Magnetic moments of ScMn6GaSn5 (P-6m2)

The starting structure is that of ZrMn6GaSn5 (P-6m2), with Zr replaced by Sc.

Method
VASP relaxed the atoms and the lattice in PBE, with PBE PAW potentials (Sc_sv, Mn_pv, Ga_d, Sn_d), a 520 eV cutoff, Gaussian smearing of 0.1 eV and 6×6×3 k-points along the computed cell's own vectors. The spins are collinear and spin–orbit coupling is left out, so no moment has an orbital part. An atom's moment is the part within a sphere round it, so the atoms' moments needn't add up to the cell's. In a test, such moments on V to Ni lay typically 0.2 to 0.4 μB from measured ordered moments. In a test, a search of spin orders like the one below ended with antiparallel spins for three in four known antiferromagnets, and with parallel ones for seven in eight ferromagnets.

Computing times, on virtual CPUs of a shared server
Method | k-points | Work | Runs | Total CPU time
PBE (VASP) | 6×6×3 | 1 cell of 13 atoms, relaxed | 5 | 4.7 h
A total includes any relaxation, mostly from another method's geometry, and further runs for band edges, spin states, other properties or references, whose cells and meshes can differ.

The PBE formation energy is against the pure elements, each relaxed by the same method, and has no fitted corrections. In a test on known compounds, such values lay typically 0.05 eV per atom from measured enthalpies, and over 0.18 in one case of ten. It doesn't show whether the crystal is stable against other compounds.

Structure
The crystal is hexagonal (P-6m2). Its 13-atom cell in POSCAR format:
ScMn6GaSn5
1.0
5.3653 0 0
-2.6826 4.6465 0
0 0 8.8812
Sc Mn Ga Sn
1 6 1 5
Direct
0 0 0.5
0.9938 0.4969 0.7421
0.5031 0.4969 0.7421
0.5031 0.0062 0.7421
0.9938 0.4969 0.2579
0.5031 0.4969 0.2579
0.5031 0.0062 0.2579
0.6667 0.3333 0.5
0 0 0.8259
0 0 0.1741
0.3333 0.6667 0
0.6667 0.3333 0
0.3333 0.6667 0.5

Spin moments in μB, in the same order of atoms:
PBE: −0.34 2.42 2.42 2.42 2.42 2.42 2.42 −0.12 −0.12 −0.12 −0.12 −0.12 −0.12

Results
Property | Method and value
Net spin moment of the 13-atom cell | PBE gives 13.43 μB
Formation energy | PBE gives −0.130 eV/atom
Volume | PBE gives 17.03 Å³ per atom

In PBE the state given has parallel spins, and no gap or one of under 0.1 eV. Its spins started with sizes of 4 μB on Mn. The crystal was first relaxed from a start with parallel spins, and two other patterns of signs were then tried at that geometry. The first state is the one given. The nearest other had antiparallel spins that cancel, and lay 34 meV per atom of Mn above it. An order that wasn't tried may lie lower. The relaxation kept the symmetry of the atoms and their starting spins. Any distortions of under 0.02 Å were then averaged out.